Relaxed structures: Hf2TiCN2

In Hf2TiCN2, one C atom in 4 was replaced by Si, S or Cl. All runs used one cell of 24 atoms, in which the atoms and the lattice relaxed.

Si substituting for C in Hf2TiCN2 (P3m1), 1 in 4, relaxed in r2SCAN (VASP):
{"group": "P3m1", "cell": {"a": 6.468, "c": 7.769}, "sites": [["C", "3d", 0.5002, 0.0004, 0.8285], ["Hf", "1a", 0, 0, 0.3535], ["Hf", "1b", "1/3", "2/3", 0.9924], ["Hf", "3d", 0.0015, 0.5008, 0.342], ["Hf", "3d", 0.3442, 0.1721, 0.9978], ["N", "1b", "1/3", "2/3", 0.4889], ["N", "1c", "2/3", "1/3", 0.1774], ["N", "3d", 0.1656, 0.3311, 0.1779], ["N", "3d", 0.3414, 0.1707, 0.4926], ["Si", "1a", 0, 0, 0.7978], ["Ti", "1c", "2/3", "1/3", 0.6723], ["Ti", "3d", 0.1884, 0.3768, 0.667]]}

Si substituting for C in Hf2TiCN2 (P3m1), 1 in 4, relaxed in PBEsol (Quantum ESPRESSO):
{"group": "P3m1", "cell": {"a": 6.425, "c": 7.719}, "sites": [["C", "3d", 0, 0.5, 0.8259], ["Hf", "1a", 0, 0, 0.3524], ["Hf", "1b", "1/3", "2/3", 0.9929], ["Hf", "3d", 0.0013, 0.5007, 0.342], ["Hf", "3d", 0.3448, 0.1724, 0.9996], ["N", "1b", "1/3", "2/3", 0.4931], ["N", "1c", "2/3", "1/3", 0.1773], ["N", "3d", 0.1656, 0.3312, 0.1761], ["N", "3d", 0.3406, 0.1703, 0.4985], ["Si", "1a", 0, 0, 0.7985], ["Ti", "1c", "2/3", "1/3", 0.6699], ["Ti", "3d", 0.1871, 0.3742, 0.6632]]}

S substituting for C in Hf2TiCN2 (P3m1), 1 in 4, relaxed in r2SCAN (VASP):
{"group": "P3m1", "cell": {"a": 6.426, "c": 7.767}, "sites": [["C", "3d", 0.5001, 0.0002, 0.8276], ["Hf", "1a", 0, 0, 0.348], ["Hf", "1b", "1/3", "2/3", 0.9935], ["Hf", "3d", 0.0015, 0.5007, 0.3412], ["Hf", "3d", 0.3493, 0.1746, 0.0004], ["N", "1b", "1/3", "2/3", 0.4916], ["N", "1c", "2/3", "1/3", 0.1758], ["N", "3d", 0.1645, 0.3289, 0.1744], ["N", "3d", 0.3362, 0.1681, 0.4975], ["S", "1a", 0, 0, 0.8056], ["Ti", "1c", "2/3", "1/3", 0.6727], ["Ti", "3d", 0.1873, 0.3746, 0.6632]]}

S substituting for C in Hf2TiCN2 (P3m1), 1 in 4, relaxed in PBEsol (Quantum ESPRESSO):
{"group": "P3m1", "cell": {"a": 6.389, "c": 7.711}, "sites": [["C", "3d", 0, 0.5, 0.8256], ["Hf", "1a", 0, 0, 0.3486], ["Hf", "1b", "1/3", "2/3", 0.9939], ["Hf", "3d", 0.0017, 0.5009, 0.3414], ["Hf", "3d", 0.3477, 0.1738, 0.0007], ["N", "1b", "1/3", "2/3", 0.4948], ["N", "1c", "2/3", "1/3", 0.1754], ["N", "3d", 0.1645, 0.3289, 0.1734], ["N", "3d", 0.3365, 0.1683, 0.5018], ["S", "1a", 0, 0, 0.8034], ["Ti", "1c", "2/3", "1/3", 0.6699], ["Ti", "3d", 0.1864, 0.3729, 0.6618]]}
